Crystal record: Nb2Ge (I4/mmm)

This crystal was modelled from Nb2Sn (I4/mmm) by replacing Sn by Ge.

Structure relaxed by r2SCAN in the program VASP. Also run on that structure: RPA@r2SCAN (VASP). Relaxed separately: PBEsol (VASP) and the machine-learned potential PET-MAD-S 1.6.

Computing times, on virtual CPUs of a shared AMD EPYC server
Method | k-points | One run
r2SCAN (VASP) | 11×11×11 | 3.8 min on 1 CPU
PBEsol (VASP) | 11×11×11 | 83 s on 1 CPU
TPSS (VASP) | 11×11×11 | 8.2 min on 1 CPU
MS0 (VASP) | 11×11×11 | 3.5 min on 2 CPUs
RPA@r2SCAN (VASP) | n/a | 51 min on 16 CPUs
PET-MAD-S 1.6 | n/a | under 1 s on 1 CPU
One run is the wall time to compute the 3-atom cell from scratch, at fixed geometry with those k-points, plus any analysis of its bands, orbitals and charges, which differs between methods. The RPA's time for a cell covers about twenty starts of its program, on the primitive cell and several k-meshes, which count as one run.

The RPA's numerical error is about 5 meV per atom in a crystal with a clear gap and 15 in one without, or at times three times that, so it doesn't resolve smaller differences. The Fermi velocity is from interpolated bands, which at times puts it 10 to 20% too low. The density of states is a broadened average over interpolated bands, and can be 20% or more from the value at the Fermi level itself.

Property | r2SCAN | PBEsol | RPA@r2SCAN | PET-MAD-S 1.6
Formation energy (eV/atom) | −0.312 | −0.318 | −0.317 | −0.286
Volume per atom (Å³) | 17.08 | 16.70 | n/a | 17.31
Bulk modulus (GPa) | 180 | 185 | n/a | 161
Density of states at E_F (states/eV per atom) | 0.51 | 0.55 | n/a | n/a
Shear modulus (GPa) | 89 | 90 | n/a | 64
Debye temperature from elasticity (K) | 421 | 422 | n/a | 358
Highest phonon at Γ (cm⁻¹) | n/a | 216 | n/a | 217
Mean Fermi velocity (10⁵ m/s) | 4.7 | 4.6 | n/a | n/a

It has no band gap in r2SCAN, and the states at the Fermi level are mainly Nb d.

At 0 K, PBEsol finds no imaginary vibration at the zone centre.

data_Nb2Ge
_symmetry_space_group_name_H-M 'I4/mmm'
_symmetry_Int_Tables_number 139
_cell_length_a 3.439
_cell_length_b 3.439
_cell_length_c 8.663
_cell_angle_alpha 90
_cell_angle_beta 90
_cell_angle_gamma 90
loop_
_atom_site_label
_atom_site_fract_x
_atom_site_fract_y
_atom_site_fract_z
Nb1 0 0 0.3345
Ge1 0 0 0